Relaxed structures: MgO

Superlattices of MgO and ZnO were built with (001) interfaces. Each has n planes of Mg and then n of Zn, and n was varied. Each stands free: its atoms and lattice relaxed, so the two kinds of layer share one in-plane lattice. The two pure crystals are given unstrained, in the same structure.

MgO (Fm-3m), relaxed in PBEsol+U (Quantum ESPRESSO):
{"group": "Fm-3m", "cell": {"a": 4.215}, "sites": [["Mg", "4a", 0, 0, 0], ["O", "4b", 0, 0, 0.5]]}

MgO (Fm-3m), relaxed in optB88-vdW (SIESTA):
{"group": "Fm-3m", "cell": {"a": 4.262}, "sites": [["Mg", "4a", 0, 0, 0], ["O", "4b", 0, 0, 0.5]]}

MgZnO2 (P4/mmm), 1 + 1 superlattice, relaxed in r2SCAN (VASP):
{"group": "P4/mmm", "cell": {"a": 3.001, "c": 4.234}, "sites": [["Mg", "1d", 0.5, 0.5, 0.5], ["O", "1b", 0, 0, 0.5], ["O", "1c", 0.5, 0.5, 0], ["Zn", "1a", 0, 0, 0]]}

MgZnO2 (P4/mmm), 1 + 1 superlattice, relaxed in PBEsol+U (Quantum ESPRESSO):
{"group": "P4/mmm", "cell": {"a": 3.004, "c": 4.24}, "sites": [["Mg", "1d", 0.5, 0.5, 0.5], ["O", "1b", 0, 0, 0.5], ["O", "1c", 0.5, 0.5, 0], ["Zn", "1a", 0, 0, 0]]}

MgZnO2 (P4/mmm), 1 + 1 superlattice, relaxed in optB88-vdW (SIESTA):
{"group": "P4/mmm", "cell": {"a": 3.035, "c": 4.286}, "sites": [["Mg", "1d", 0.5, 0.5, 0.5], ["O", "1b", 0, 0, 0.5], ["O", "1c", 0.5, 0.5, 0], ["Zn", "1a", 0, 0, 0]]}

MgZnO2 (P4/nmm), 2 + 2 superlattice, relaxed in r2SCAN (VASP):
{"group": "P4/nmm", "origin": 2, "cell": {"a": 2.998, "c": 8.476}, "sites": [["Mg", "2c", 0.25, 0.25, 0.6251], ["O", "2c", 0.25, 0.25, 0.3782], ["O", "2c", 0.25, 0.25, 0.8723], ["Zn", "2c", 0.25, 0.25, 0.126]]}

MgZnO2 (P4/nmm), 2 + 2 superlattice, relaxed in optB88-vdW (SIESTA):
{"group": "P4/nmm", "origin": 2, "cell": {"a": 3.035, "c": 8.571}, "sites": [["Mg", "2c", 0.25, 0.25, 0.6262], ["O", "2c", 0.25, 0.25, 0.3774], ["O", "2c", 0.25, 0.25, 0.8735], ["Zn", "2c", 0.25, 0.25, 0.1247]]}

MgZnO2 (P4/mmm), 3 + 3 superlattice, relaxed in r2SCAN (VASP):
{"group": "P4/mmm", "cell": {"a": 2.996, "c": 12.734}, "sites": [["Mg", "1b", 0, 0, 0.5], ["Mg", "2h", 0.5, 0.5, 0.3349], ["O", "1a", 0, 0, 0], ["O", "1d", 0.5, 0.5, 0.5], ["O", "2g", 0, 0, 0.3367], ["O", "2h", 0.5, 0.5, 0.1699], ["Zn", "1c", 0.5, 0.5, 0], ["Zn", "2g", 0, 0, 0.1688]]}

MgZnO2 (P4/mmm), 3 + 3 superlattice, relaxed in optB88-vdW (SIESTA):
{"group": "P4/mmm", "cell": {"a": 3.033, "c": 12.87}, "sites": [["Mg", "1b", 0, 0, 0.5], ["Mg", "2h", 0.5, 0.5, 0.3335], ["O", "1a", 0, 0, 0], ["O", "1d", 0.5, 0.5, 0.5], ["O", "2g", 0, 0, 0.3355], ["O", "2h", 0.5, 0.5, 0.1685], ["Zn", "1c", 0.5, 0.5, 0], ["Zn", "2g", 0, 0, 0.1673]]}

MgZnO2 (P4/nmm), 4 + 4 superlattice, relaxed in r2SCAN (VASP):
{"group": "P4/nmm", "origin": 2, "cell": {"a": 2.995, "c": 16.991}, "sites": [["Mg", "2c", 0.25, 0.25, 0.4388], ["Mg", "2c", 0.25, 0.25, 0.685], ["O", "2c", 0.25, 0.25, 0.0637], ["O", "2c", 0.25, 0.25, 0.3163], ["O", "2c", 0.25, 0.25, 0.5615], ["O", "2c", 0.25, 0.25, 0.8086], ["Zn", "2c", 0.25, 0.25, 0.1904], ["Zn", "2c", 0.25, 0.25, 0.9359]]}

MgZnO2 (P4/nmm), 4 + 4 superlattice, relaxed in PBEsol (VASP):
{"group": "P4/nmm", "origin": 2, "cell": {"a": 3.0, "c": 16.991}, "sites": [["Mg", "2c", 0.25, 0.25, 0.4385], ["Mg", "2c", 0.25, 0.25, 0.686], ["O", "2c", 0.25, 0.25, 0.0634], ["O", "2c", 0.25, 0.25, 0.3155], ["O", "2c", 0.25, 0.25, 0.5618], ["O", "2c", 0.25, 0.25, 0.8097], ["Zn", "2c", 0.25, 0.25, 0.1896], ["Zn", "2c", 0.25, 0.25, 0.9364]]}

MgZnO2 (P4/nmm), 4 + 4 superlattice, relaxed in optB88-vdW (SIESTA):
{"group": "P4/nmm", "origin": 2, "cell": {"a": 3.032, "c": 17.16}, "sites": [["Mg", "2c", 0.25, 0.25, 0.4383], ["Mg", "2c", 0.25, 0.25, 0.6867], ["O", "2c", 0.25, 0.25, 0.063], ["O", "2c", 0.25, 0.25, 0.3148], ["O", "2c", 0.25, 0.25, 0.562], ["O", "2c", 0.25, 0.25, 0.8105], ["Zn", "2c", 0.25, 0.25, 0.1886], ["Zn", "2c", 0.25, 0.25, 0.9369]]}

ZnO (Fm-3m), relaxed in r2SCAN (VASP):
{"group": "Fm-3m", "cell": {"a": 4.278}, "sites": [["O", "4b", 0, 0, 0.5], ["Zn", "4a", 0, 0, 0]]}

ZnO (Fm-3m), relaxed in PBEsol+U (Quantum ESPRESSO):
{"group": "Fm-3m", "cell": {"a": 4.27}, "sites": [["O", "4b", 0, 0, 0.5], ["Zn", "4a", 0, 0, 0]]}

ZnO (Fm-3m), relaxed in optB88-vdW (SIESTA):
{"group": "Fm-3m", "cell": {"a": 4.309}, "sites": [["O", "4b", 0, 0, 0.5], ["Zn", "4a", 0, 0, 0]]}
